MnInAl (P42/mmc)

MnInAl was modelled from MnGaAl (P42/mmc) by replacing Ga by In.

Our DFT code relaxed the cell in PBEsol, with our DFT code's soft PAW datasets, plane waves to 420 eV, Gaussian smearing of 0.1 eV. A copy was also relaxed with the hybrid HSE06 (our DFT code) and the machine-learned potential SevenNet-l3i5.

Computing times, on virtual CPUs of a shared AMD EPYC server
Method | k-points | One run
PBEsol (our DFT code) | 9×9×7 | 45 s on 1 CPU
v2-sregTM (VASP) | 9×9×7 | not given
r2SCAN (our DFT code) | 9×9×7 | 48 s on 1 CPU
HSE12s (our DFT code) | 7×7×6 | 52 s on 8 CPUs
HSE06 (our DFT code) | 7×7×6 | 48 s on 8 CPUs
SevenNet-l3i5 | n/a | under 1 s on 1 CPU
PBEsol+DMFT (w2dynamics) | 10×10×8 | not given
One run is the wall time to compute the 6-atom cell from scratch, at fixed geometry with those k-points, plus any analysis of its bands, orbitals and charges, which differs between methods. DMFT's k-points and times are for primitive cells, which can have fewer atoms, and one run covers its bands and all the iterations of its loop.

The formation energy's elemental references include antiferromagnetic fcc Mn. HSE06 tends to make a metal's bands too wide and its moments too large, so a GGA is often nearer to measurement. The density of states is a broadened average over interpolated bands, and can be 20% or more from the value at the Fermi level itself. Bulk MnInAl was computed with parallel spins. At its relaxed geometry under PBEsol, the lower of two antiparallel starts ends about 15 meV per magnetic atom lower, so the moment, gap and stability given are not the ground state's.

data_MnInAl
_symmetry_space_group_name_H-M 'P42/mmc'
_symmetry_Int_Tables_number 131
_cell_length_a 4.423
_cell_length_b 4.423
_cell_length_c 5.502
_cell_angle_alpha 90
_cell_angle_beta 90
_cell_angle_gamma 90
loop_
_atom_site_label
_atom_site_fract_x
_atom_site_fract_y
_atom_site_fract_z
Al1 0.5 0 0
Mn1 0 0 0.25
In1 0 0.5 0

Property | PBEsol | HSE06 | SevenNet-l3i5
Formation energy (eV/atom) | 0.031 | n/a | −0.057
Spin moment per atom (μB) | 0.52 | 1.16 | n/a
Volume per atom (Å³) | 17.94 | n/a | 18.66
Bulk modulus (GPa) | 91 | n/a | 83
Density of states at E_F (states/eV per atom) | 0.51 | 0.42 | n/a
Shear modulus (GPa) | 59 | n/a | 36

It has no band gap in PBEsol, and the states at the Fermi level are mainly Mn d. It has none in HSE12s or HSE06 either. Dynamical mean-field theory (PBEsol+DMFT in w2dynamics; U = 6 eV and J = 0.76 eV on Mn d) describes the paramagnet at 600 K. Such results depend on U and J. The paramagnet is a metal whose quasiparticles are damped, so its mass enhancement is rough. It has a mass enhancement of 4.1 and unscreened d moments of up to 1.8 μB.

At 0 K, PBEsol finds no imaginary vibration at the zone centre, though the hybrid HSE12s in our DFT code finds it unstable in this magnetic order. In PBEsol it is unstable against its elements.